Relaxed structures: Ge2Si5C

Shear strain was applied to Ge2Si5C between [010] and [001]. The strain is the decrease of the right angle between them, in hundredths of a radian. Indices refer to the conventional cell of the ordered crystal (Pmm2). Only the atoms relaxed in the strained cells.

Ge2Si5C (Pmm2), +1.8% shear strain between [010] and [001], relaxed in PBEsol (GPAW):
{"group": "Pm", "cell": {"a": 5.23, "b": 3.705, "c": 7.428, "beta": 91.03}, "sites": [["C", "1b", 0.9827, 0.5, 0.0007], ["Ge", "1a", 0.1896, 0, 0.9998], ["Ge", "1a", 0.2748, 0, 0.4986], ["Si", "1a", 0.5048, 0, 0.7714], ["Si", "1a", 0.5077, 0, 0.2305], ["Si", "1b", 0.7729, 0.5, 0.7862], ["Si", "1b", 0.7748, 0.5, 0.2122], ["Si", "1b", 0.9928, 0.5, 0.5005]]}

Ge2Si5C (Pmm2), +3.6% shear strain between [010] and [001], relaxed in PBEsol (GPAW):
{"group": "Pm", "cell": {"a": 5.23, "b": 3.705, "c": 7.428, "beta": 92.06}, "sites": [["C", "1b", 0.9828, 0.5, 0.0015], ["Ge", "1a", 0.1894, 0, 0.9995], ["Ge", "1a", 0.2747, 0, 0.4971], ["Si", "1a", 0.5035, 0, 0.7725], ["Si", "1a", 0.5093, 0, 0.2314], ["Si", "1b", 0.7718, 0.5, 0.7855], ["Si", "1b", 0.7756, 0.5, 0.2114], ["Si", "1b", 0.9928, 0.5, 0.501]]}

Ge2Si5C (Pmm2), +5.4% shear strain between [010] and [001], relaxed in PBEsol (GPAW):
{"group": "Pm", "cell": {"a": 5.232, "b": 3.705, "c": 7.43, "beta": 93.09}, "sites": [["C", "1b", 0.9829, 0.5, 0.0023], ["Ge", "1a", 0.1892, 0, 0.9993], ["Ge", "1a", 0.2747, 0, 0.4957], ["Si", "1a", 0.5022, 0, 0.7735], ["Si", "1a", 0.511, 0, 0.2324], ["Si", "1b", 0.7708, 0.5, 0.7848], ["Si", "1b", 0.7764, 0.5, 0.2105], ["Si", "1b", 0.9929, 0.5, 0.5016]]}
